Computed properties of HfSeH2 (Pmn21)

The starting structure is a calculated one from the Alexandria database (agm002071850).

Method
We optimised the atoms and lattice with plane-wave r2SCAN in our DFT code, keeping the symmetry. For comparison we relaxed it with the hybrid HSE06 (VASP), PBEsol (our DFT code) and the machine-learned potential PET-OMAD-S.

Computing times, on virtual CPUs of a shared AMD EPYC server
Method | k-points | One run
r2SCAN (our DFT code) | 12×8×7 | 1.8 min on 1 CPU
r2SCAN (VASP) | 12×8×7 | not given
PBEsol (our DFT code) | 12×8×7 | 45 s on 1 CPU
MVS (VASP) | 12×8×7 | not given
r2SCAN+SOC (our DFT code) | 12×8×7 | 2 min on 2 CPUs
HSE06 (VASP) | 5×3×3 | not given
PET-OMAD-S | n/a | under 1 s on 1 CPU
One run is the wall time to compute the 8-atom cell from scratch, at fixed geometry with those k-points, plus any analysis of its bands, orbitals and charges, which differs between methods. Semilocal runs correct the energies, forces and stresses of HSE06 (VASP) for a coarse k-mesh, and a single run's time leaves them out.

The HSE06 k-mesh is coarse, which can put its gap about 0.05 eV off. The density of states is a broadened average over interpolated bands, and can be 20% or more from the value at the Fermi level itself.

Structure
data_HfSeH2
_symmetry_space_group_name_H-M 'Pmn21'
_symmetry_Int_Tables_number 31
_cell_length_a 3.486
_cell_length_b 5.001
_cell_length_c 5.493
_cell_angle_alpha 90
_cell_angle_beta 90
_cell_angle_gamma 90
loop_
_atom_site_label
_atom_site_fract_x
_atom_site_fract_y
_atom_site_fract_z
H1 0 0.0993 0.3666
H2 0 0.878 0.6853
Se1 0 0.6253 0.2069
Hf1 0 0.1114 0.0014

Properties
Property | r2SCAN | HSE06 | PBEsol | PET-OMAD-S
Band gap (eV) | 0.39 | 0.63 | 0.00 | n/a
Formation energy (eV/atom) | −0.858 | −0.865 | −0.833 | −0.815
Volume per atom (Å³) | 11.97 | 11.75 | 11.58 | 11.51
Bulk modulus (GPa) | n/a | n/a | 112 | 107
Density of states at E_F (states/eV per atom) | n/a | n/a | 0.01 | n/a
Shear modulus (GPa) | n/a | n/a | 79 | 69
Debye temperature from elasticity (K) | n/a | n/a | 424 | 397
Highest phonon at Γ (cm⁻¹) | 1434 | n/a | 1409 | 1403

In r2SCAN the gap is indirect; the valence edge is mainly H s, Se p and Hf d; the conduction edge is mainly Hf d.

Stability
At 0 K, r2SCAN finds no imaginary vibration at the zone centre, though PET-OMAD-S finds it unstable, with imaginary vibration in a supercell of 64 atoms (down to 103i cm⁻¹).